Relaxed structures: Cu3Zn

In Cu3Zn, every Cu atom was replaced by Li, Rh or Ag. Each began in the structure of Cu3Zn, and the atoms and the lattice relaxed within its symmetry.

Cu3Zn (P63/mmc), relaxed in optPBE-vdW (VASP):
{"group": "P6_3/mmc", "cell": {"a": 5.237, "c": 4.268}, "sites": [["Cu", "6h", 0.1652, 0.3305, 0.75], ["Zn", "2c", "1/3", "2/3", 0.25]]}

Cu3Zn (P63/mmc), relaxed in LDA (VASP):
{"group": "P6_3/mmc", "cell": {"a": 5.056, "c": 4.117}, "sites": [["Cu", "6h", 0.1654, 0.3307, 0.75], ["Zn", "2c", "1/3", "2/3", 0.25]]}

Cu3Zn (P63/mmc), relaxed in r2SCAN+SOC (our DFT code):
{"group": "P6_3/mmc", "cell": {"a": 5.128, "c": 4.178}, "sites": [["Cu", "6h", 0.1654, 0.3307, 0.75], ["Zn", "2c", "1/3", "2/3", 0.25]]}

Cu3Zn (P63/mmc), relaxed in HSE06 (our DFT code):
{"group": "P6_3/mmc", "cell": {"a": 5.179, "c": 4.288}, "sites": [["Cu", "6h", 0.1654, 0.3307, 0.75], ["Zn", "2c", "1/3", "2/3", 0.25]]}

Li3Zn (P63/mmc), relaxed in r2SCAN (our DFT code):
{"group": "P6_3/mmc", "cell": {"a": 5.718, "c": 4.694}, "sites": [["Li", "6h", 0.1726, 0.3451, 0.75], ["Zn", "2c", "1/3", "2/3", 0.25]]}

Li3Zn (P63/mmc), relaxed in PBEsol (our DFT code):
{"group": "P6_3/mmc", "cell": {"a": 5.669, "c": 4.646}, "sites": [["Li", "6h", 0.1722, 0.3443, 0.75], ["Zn", "2c", "1/3", "2/3", 0.25]]}

Li3Zn (P63/mmc), relaxed in LDA (VASP):
{"group": "P6_3/mmc", "cell": {"a": 5.539, "c": 4.543}, "sites": [["Li", "6h", 0.1723, 0.3446, 0.75], ["Zn", "2c", "1/3", "2/3", 0.25]]}

Li3Zn (P63/mmc), relaxed in r2SCAN+SOC (our DFT code):
{"group": "P6_3/mmc", "cell": {"a": 5.719, "c": 4.693}, "sites": [["Li", "6h", 0.1726, 0.3451, 0.75], ["Zn", "2c", "1/3", "2/3", 0.25]]}

Li3Zn (P63/mmc), relaxed in HSE06 (our DFT code):
{"group": "P6_3/mmc", "cell": {"a": 5.763, "c": 4.735}, "sites": [["Li", "6h", 0.1716, 0.3433, 0.75], ["Zn", "2c", "1/3", "2/3", 0.25]]}

Rh3Zn (P63/mmc), relaxed in LDA (VASP):
{"group": "P6_3/mmc", "cell": {"a": 5.298, "c": 4.337}, "sites": [["Rh", "6h", 0.1678, 0.3356, 0.75], ["Zn", "2c", "1/3", "2/3", 0.25]]}

Rh3Zn (P63/mmc), relaxed in r2SCAN+SOC (our DFT code):
{"group": "P6_3/mmc", "cell": {"a": 5.363, "c": 4.388}, "sites": [["Rh", "6h", 0.1678, 0.3356, 0.75], ["Zn", "2c", "1/3", "2/3", 0.25]]}

Rh3Zn (P63/mmc), relaxed in HSE06 (our DFT code):
{"group": "P6_3/mmc", "cell": {"a": 5.351, "c": 4.382}, "sites": [["Rh", "6h", 0.1669, 0.3337, 0.75], ["Zn", "2c", "1/3", "2/3", 0.25]]}

Ag3Zn (P63/mmc), relaxed in optPBE-vdW (VASP):
{"group": "P6_3/mmc", "cell": {"a": 5.812, "c": 4.728}, "sites": [["Ag", "6h", 0.1684, 0.3367, 0.75], ["Zn", "2c", "1/3", "2/3", 0.25]]}

Ag3Zn (P63/mmc), relaxed in LDA (VASP):
{"group": "P6_3/mmc", "cell": {"a": 5.594, "c": 4.541}, "sites": [["Ag", "6h", 0.1685, 0.337, 0.75], ["Zn", "2c", "1/3", "2/3", 0.25]]}

Ag3Zn (P63/mmc), relaxed in r2SCAN+SOC (our DFT code):
{"group": "P6_3/mmc", "cell": {"a": 5.719, "c": 4.642}, "sites": [["Ag", "6h", 0.1686, 0.3373, 0.75], ["Zn", "2c", "1/3", "2/3", 0.25]]}

Ag3Zn (P63/mmc), relaxed in HSE06 (our DFT code):
{"group": "P6_3/mmc", "cell": {"a": 5.76, "c": 4.711}, "sites": [["Ag", "6h", 0.1684, 0.3368, 0.75], ["Zn", "2c", "1/3", "2/3", 0.25]]}

Rh3Zn (P63/mmc), held on the lattice of Cu3Zn, relaxed in r2SCAN (our DFT code):
{"group": "P6_3/mmc", "cell": {"a": 5.128, "c": 4.177}, "sites": [["Rh", "6h", 0.1682, 0.3364, 0.75], ["Zn", "2c", "1/3", "2/3", 0.25]]}

Rh3Zn (P63/mmc), held on the lattice of Cu3Zn, relaxed in PBEsol (our DFT code):
{"group": "P6_3/mmc", "cell": {"a": 5.108, "c": 4.163}, "sites": [["Rh", "6h", 0.1682, 0.3364, 0.75], ["Zn", "2c", "1/3", "2/3", 0.25]]}

Rh3Zn (P63/mmc), held on the lattice of Cu3Zn, relaxed in LDA (VASP):
{"group": "P6_3/mmc", "cell": {"a": 5.056, "c": 4.117}, "sites": [["Rh", "6h", 0.1682, 0.3365, 0.75], ["Zn", "2c", "1/3", "2/3", 0.25]]}

Rh3Zn (P63/mmc), held on the lattice of Cu3Zn, relaxed in r2SCAN+SOC (our DFT code):
{"group": "P6_3/mmc", "cell": {"a": 5.128, "c": 4.178}, "sites": [["Rh", "6h", 0.1682, 0.3364, 0.75], ["Zn", "2c", "1/3", "2/3", 0.25]]}

Rh3Zn (P63/mmc), held on the lattice of Cu3Zn, relaxed in HSE06 (our DFT code):
{"group": "P6_3/mmc", "cell": {"a": 5.179, "c": 4.288}, "sites": [["Rh", "6h", 0.1672, 0.3345, 0.75], ["Zn", "2c", "1/3", "2/3", 0.25]]}
